La2SnSe (P4/mmm)

This crystal was modelled from La2PtSe (P4/mmm) by replacing Pt by Sn.

Method
r2SCAN: meta-GGA DFT (our DFT code), gave the structure
HSE06: hybrid DFT (our DFT code), relaxed for itself
PBEsol: plane-wave DFT (our DFT code), relaxed for itself
MACE-MPA-0: machine-learned potential, relaxed for itself

Computing times, on virtual CPUs of a shared AMD EPYC server
Method | k-points | One run
r2SCAN (our DFT code) | 9×9×6 | 32 s on 1 CPU
PBEsol (our DFT code) | 9×9×6 | 25 s on 1 CPU
r2SCAN+SOC (our DFT code) | 9×9×6 | 64 s on 1 CPU
mBEEF (VASP) | 9×9×6 | not given
HSE06 (our DFT code) | 7×7×5 | 45 s on 2 CPUs
MACE-MPA-0 | n/a | under 1 s on 1 CPU
One run is the wall time to compute the 4-atom cell from scratch, at fixed geometry with those k-points, plus any analysis of its bands, orbitals and charges, which differs between methods.

HSE06 tends to make a metal's bands too wide and its moments too large, so a GGA is often nearer to measurement. The density of states is a broadened average over interpolated bands, and can be 20% or more from the value at the Fermi level itself.

Properties
Formation energy (eV/atom): r2SCAN gives −1.598, HSE06 gives −1.569, PBEsol gives −1.376, MACE-MPA-0 gives −1.378
Volume per atom (Å³): r2SCAN gives 32.40, HSE06 gives 32.00, PBEsol gives 30.81, MACE-MPA-0 gives 32.16
Bulk modulus (GPa): HSE06 gives 58, PBEsol gives 60, MACE-MPA-0 gives 55
Density of states at E_F (states/eV per atom): r2SCAN gives 0.22, HSE06 gives 0.18, PBEsol gives 0.29
Shear modulus (GPa): HSE06 gives 33, PBEsol gives 31, MACE-MPA-0 gives 30
Debye temperature from elasticity (K): HSE06 gives 241, PBEsol gives 234, MACE-MPA-0 gives 230
Highest phonon at Γ (cm⁻¹): HSE06 gives 155, PBEsol gives 159, MACE-MPA-0 gives 133

It has no band gap in r2SCAN, and the states at the Fermi level are mainly La d and Sn p. It has none in HSE06 either. r2SCAN in the program GPAW has no result, as it didn't converge within the allowed steps. WC in the program GPAW has no result, as it didn't converge within the allowed steps.

Stability
At 0 K, PBEsol finds no imaginary vibration at the zone centre.

Structure
The crystal is tetragonal (P4/mmm). Its primitive cell in fractional coordinates:
a, b, c = 4.512, 4.512, 6.367 Å; α, β, γ = 90°, 90°, 90°
Se 0.5 0.5 0
La 0 0 0
La 0.5 0.5 0.5
Sn 0 0 0.5